Computed properties of Mo3Se2S4 (P1)

Mo3Se2S4 was built from MoSe2 (R3m) by replacing 66.7% of the Se by S in an ordered pattern.

Method
Structure relaxed by PBE+D3(BJ) in the program VASP. Also run on that structure: G0W0@PBE (VASP). Relaxed separately: the machine-learned potential PET-MAD-S 1.6+D3(BJ).

Computing times, on virtual CPUs of a shared server
Method | k-points | One run
PBE+D3(BJ) (VASP) | 5×5×4 | not given
GLLB-SC (GPAW) | 5×5×4 | 2.7 min on 2 CPUs
HSE06@PBE (GPAW) | 3×3×2 | 2 min on 2 CPUs
G0W0@PBE (VASP) | 3×3×2 | not given
PET-MAD-S 1.6+D3(BJ) | n/a | under 1 s on 1 CPU
One run is the wall time to compute the 9-atom cell from scratch, at fixed geometry with those k-points, plus any analysis of its bands, orbitals and charges, which differs between methods.

The G0W0@PBE k-mesh misses a band edge, which was reached by a step of 0.15 eV along the PBE+D3(BJ) bands. The formation energy's elemental references include the S8 molecule.

Structure
{"space_group": "P1 (No. 1)", "abc_angstrom": [5.527, 5.529, 6.403], "angles": [98.54, 97.52, 119.98], "sites": [["S", "1a", 0.0806, 0.7494, 0.2538], ["Se", "1a", 0.7545, 0.0928, 0.2802], ["S", "1a", 0.4124, 0.416, 0.248], ["Se", "1a", 0.2462, 0.2413, 0.7203], ["S", "1a", 0.9196, 0.5837, 0.7469], ["S", "1a", 0.5874, 0.9175, 0.7526], ["Mo", "1a", 0.3298, 0.9967, 0.0006], ["Mo", "1a", 0.9998, 0.3364, 0.9998], ["Mo", "1a", 0.6707, 0.6673, 0.0009]]}

Stability
At 0 K, PET-MAD-S 1.6+D3(BJ) finds no imaginary vibration in a supercell of 72 atoms.

Properties
Method | Band gap (eV) | Formation energy (eV/atom) | Volume per atom (Å³) | Bulk modulus (GPa)
PBE+D3(BJ) | 0.76 | −0.898 | 18.08 | n/a
G0W0@PBE | 1.08 | n/a | n/a | n/a
PET-MAD-S 1.6+D3(BJ) | n/a | −0.968 | 18.85 | 46

In PBE+D3(BJ) the gap is indirect; the valence edge is mainly Mo d; the conduction edge is mainly Mo d.